Relaxed structures: Ti2FeRh2CuAl2

One point defect at a time was put into Ti2FeRh2CuAl2: Ti-on-Fe antisite; Fe-on-Cu antisite; Ti-on-Rh antisite (site 1 of 2). The perfect cell has 32 atoms. Its lattice was held, and the atoms relaxed.

Ti2FeRh2CuAl2 (P-4m2), relaxed in r2SCAN:
{"group": "P-4m2", "cell": {"a": 4.224, "c": 6.007}, "sites": [["Al", "2g", 0, 0.5, 0.7492], ["Cu", "1c", 0.5, 0.5, 0.5], ["Fe", "1a", 0, 0, 0], ["Rh", "1b", 0.5, 0.5, 0], ["Rh", "1d", 0, 0, 0.5], ["Ti", "2g", 0, 0.5, 0.2441]]}

Ti2FeRh2CuAl2 (P-4m2), relaxed in PBEsol:
{"group": "P-4m2", "cell": {"a": 4.206, "c": 5.979}, "sites": [["Al", "2g", 0, 0.5, 0.7486], ["Cu", "1c", 0.5, 0.5, 0.5], ["Fe", "1a", 0, 0, 0], ["Rh", "1b", 0.5, 0.5, 0], ["Rh", "1d", 0, 0, 0.5], ["Ti", "2g", 0, 0.5, 0.2426]]}

A neutral Ti-on-Fe antisite in Ti2FeRh2CuAl2 (P-4m2), 32-atom cell, spin-polarized, relaxed in r2SCAN (doubtful):
{"group": "I-4m2", "cell": {"a": 8.447, "c": 12.014}, "sites": [["Al", "8i", 0, 0.2479, 0.376], ["Al", "8i", 0, 0.2578, 0.8718], ["Cu", "8h", 0.2485, 0.2515, 0.75], ["Fe", "2b", 0, 0, 0.5], ["Fe", "4f", 0, 0.5, 0.0002], ["Rh", "2c", 0, 0.5, 0.25], ["Rh", "2d", 0, 0.5, 0.75], ["Rh", "4e", 0, 0, 0.2502], ["Rh", "8g", 0.2496, 0.2496, 0.5], ["Ti", "2a", 0, 0, 0], ["Ti", "8i", 0, 0.2478, 0.6199], ["Ti", "8i", 0, 0.2562, 0.1237]]}

A neutral Ti-on-Fe antisite in Ti2FeRh2CuAl2 (P-4m2), 32-atom cell, spin-polarized, relaxed in PBEsol:
{"group": "I-4m2", "cell": {"a": 8.413, "c": 11.959}, "sites": [["Al", "8i", 0, 0.2481, 0.3753], ["Al", "8i", 0, 0.2566, 0.8715], ["Cu", "8h", 0.2483, 0.2517, 0.75], ["Fe", "2b", 0, 0, 0.5], ["Fe", "4f", 0, 0.5, 0.0002], ["Rh", "2c", 0, 0.5, 0.25], ["Rh", "2d", 0, 0.5, 0.75], ["Rh", "4e", 0, 0, 0.2511], ["Rh", "8g", 0.2498, 0.2498, 0.5], ["Ti", "2a", 0, 0, 0], ["Ti", "8i", 0, 0.2474, 0.6195], ["Ti", "8i", 0, 0.2545, 0.1239]]}

A neutral Fe-on-Cu antisite in Ti2FeRh2CuAl2 (P-4m2), 32-atom cell, relaxed in r2SCAN:
{"group": "I-4m2", "cell": {"a": 8.447, "c": 12.014}, "sites": [["Al", "8i", 0, 0.2502, 0.6244], ["Al", "8i", 0, 0.252, 0.126], ["Cu", "2d", 0, 0.5, 0.75], ["Cu", "4e", 0, 0, 0.2506], ["Fe", "2c", 0, 0.5, 0.25], ["Fe", "8g", 0.2498, 0.2498, 0], ["Rh", "2a", 0, 0, 0], ["Rh", "2b", 0, 0, 0.5], ["Rh", "4f", 0, 0.5, 0.0016], ["Rh", "8h", 0.2495, 0.2505, 0.25], ["Ti", "8i", 0, 0.251, 0.8785], ["Ti", "8i", 0, 0.2541, 0.3755]]}

A neutral Fe-on-Cu antisite in Ti2FeRh2CuAl2 (P-4m2), 32-atom cell, relaxed in PBEsol:
{"group": "I-4m2", "cell": {"a": 8.413, "c": 11.959}, "sites": [["Al", "8i", 0, 0.2499, 0.6245], ["Al", "8i", 0, 0.2517, 0.1264], ["Cu", "2d", 0, 0.5, 0.75], ["Cu", "4e", 0, 0, 0.2507], ["Fe", "2c", 0, 0.5, 0.25], ["Fe", "8g", 0.2496, 0.2496, 0], ["Rh", "2a", 0, 0, 0], ["Rh", "2b", 0, 0, 0.5], ["Rh", "4f", 0, 0.5, 0.0014], ["Rh", "8h", 0.2498, 0.2502, 0.25], ["Ti", "8i", 0, 0.2508, 0.8792], ["Ti", "8i", 0, 0.2545, 0.3757]]}

A neutral Ti-on-Rh antisite (site 1 of 2) in Ti2FeRh2CuAl2 (P-4m2), 32-atom cell, spin-polarized, relaxed in r2SCAN:
{"group": "I-4m2", "cell": {"a": 8.447, "c": 12.014}, "sites": [["Al", "8i", 0, 0.2488, 0.6249], ["Al", "8i", 0, 0.2553, 0.1268], ["Cu", "2c", 0, 0.5, 0.25], ["Cu", "2d", 0, 0.5, 0.75], ["Cu", "4e", 0, 0, 0.2432], ["Fe", "8g", 0.2486, 0.2486, 0.5], ["Rh", "2b", 0, 0, 0.5], ["Rh", "4f", 0, 0.5, 0.0017], ["Rh", "8h", 0.2491, 0.2509, 0.75], ["Ti", "2a", 0, 0, 0], ["Ti", "8i", 0, 0.2479, 0.3782], ["Ti", "8i", 0, 0.2526, 0.8794]]}

A neutral Ti-on-Rh antisite (site 1 of 2) in Ti2FeRh2CuAl2 (P-4m2), 32-atom cell, spin-polarized, relaxed in PBEsol:
{"group": "I-4m2", "cell": {"a": 8.413, "c": 11.959}, "sites": [["Al", "8i", 0, 0.2487, 0.6255], ["Al", "8i", 0, 0.2544, 0.1267], ["Cu", "2c", 0, 0.5, 0.25], ["Cu", "2d", 0, 0.5, 0.75], ["Cu", "4e", 0, 0, 0.2439], ["Fe", "8g", 0.2494, 0.2494, 0.5], ["Rh", "2b", 0, 0, 0.5], ["Rh", "4f", 0, 0.5, 0.0007], ["Rh", "8h", 0.2498, 0.2502, 0.75], ["Ti", "2a", 0, 0, 0], ["Ti", "8i", 0, 0.2485, 0.3789], ["Ti", "8i", 0, 0.2518, 0.8795]]}
